Relaxed structures: MnCu2In

In MnCu2In, every Cu atom was replaced by Mg or Ni. Each began in the structure of MnCu2In, and the atoms and the lattice relaxed within its symmetry.

MnCu2In (Fm-3m), spin-polarized, relaxed in PBE (VASP):
{"group": "Fm-3m", "cell": {"a": 6.208}, "sites": [["Cu", "8c", 0.25, 0.25, 0.25], ["In", "4a", 0, 0, 0], ["Mn", "4b", 0, 0, 0.5]]}

MnCu2In (Fm-3m), spin-polarized, relaxed in PW91 (GPAW):
{"group": "Fm-3m", "cell": {"a": 6.203}, "sites": [["Cu", "8c", 0.25, 0.25, 0.25], ["In", "4a", 0, 0, 0], ["Mn", "4b", 0, 0, 0.5]]}

MnCu2In (Fm-3m), spin-polarized, relaxed in LDA (CP2K):
{"group": "Fm-3m", "cell": {"a": 6.039}, "sites": [["Cu", "8c", 0.25, 0.25, 0.25], ["In", "4a", 0, 0, 0], ["Mn", "4b", 0, 0, 0.5]]}

MnMg2In (Fm-3m), spin-polarized, unstable to distortion according to a learned potential, relaxed in PW91 (GPAW):
{"group": "Fm-3m", "cell": {"a": 6.831}, "sites": [["In", "4a", 0, 0, 0], ["Mg", "8c", 0.25, 0.25, 0.25], ["Mn", "4b", 0, 0, 0.5]]}

MnMg2In (Fm-3m), spin-polarized, unstable to distortion according to a learned potential, relaxed in r2SCAN (GPAW):
{"group": "Fm-3m", "cell": {"a": 6.868}, "sites": [["In", "4a", 0, 0, 0], ["Mg", "8c", 0.25, 0.25, 0.25], ["Mn", "4b", 0, 0, 0.5]]}

MnMg2In (Fm-3m), spin-polarized, unstable to distortion according to a learned potential, relaxed in LDA (CP2K):
{"group": "Fm-3m", "cell": {"a": 6.74}, "sites": [["In", "4a", 0, 0, 0], ["Mg", "8c", 0.25, 0.25, 0.25], ["Mn", "4b", 0, 0, 0.5]]}

MnNi2In (Fm-3m), spin-polarized, relaxed in PW91 (GPAW):
{"group": "Fm-3m", "cell": {"a": 6.052}, "sites": [["In", "4a", 0, 0, 0], ["Mn", "4b", 0, 0, 0.5], ["Ni", "8c", 0.25, 0.25, 0.25]]}

MnNi2In (Fm-3m), spin-polarized, relaxed in LDA (CP2K):
{"group": "Fm-3m", "cell": {"a": 5.904}, "sites": [["In", "4a", 0, 0, 0], ["Mn", "4b", 0, 0, 0.5], ["Ni", "8c", 0.25, 0.25, 0.25]]}

MnNi2In (Fm-3m), held on the lattice of MnCu2In, spin-polarized, relaxed in PBE (VASP):
{"group": "Fm-3m", "cell": {"a": 6.208}, "sites": [["In", "4a", 0, 0, 0], ["Mn", "4b", 0, 0, 0.5], ["Ni", "8c", 0.25, 0.25, 0.25]]}

MnNi2In (Fm-3m), held on the lattice of MnCu2In, spin-polarized, relaxed in PW91 (GPAW):
{"group": "Fm-3m", "cell": {"a": 6.203}, "sites": [["In", "4a", 0, 0, 0], ["Mn", "4b", 0, 0, 0.5], ["Ni", "8c", 0.25, 0.25, 0.25]]}

MnNi2In (Fm-3m), held on the lattice of MnCu2In, spin-polarized, relaxed in LDA (CP2K):
{"group": "Fm-3m", "cell": {"a": 6.039}, "sites": [["In", "4a", 0, 0, 0], ["Mn", "4b", 0, 0, 0.5], ["Ni", "8c", 0.25, 0.25, 0.25]]}
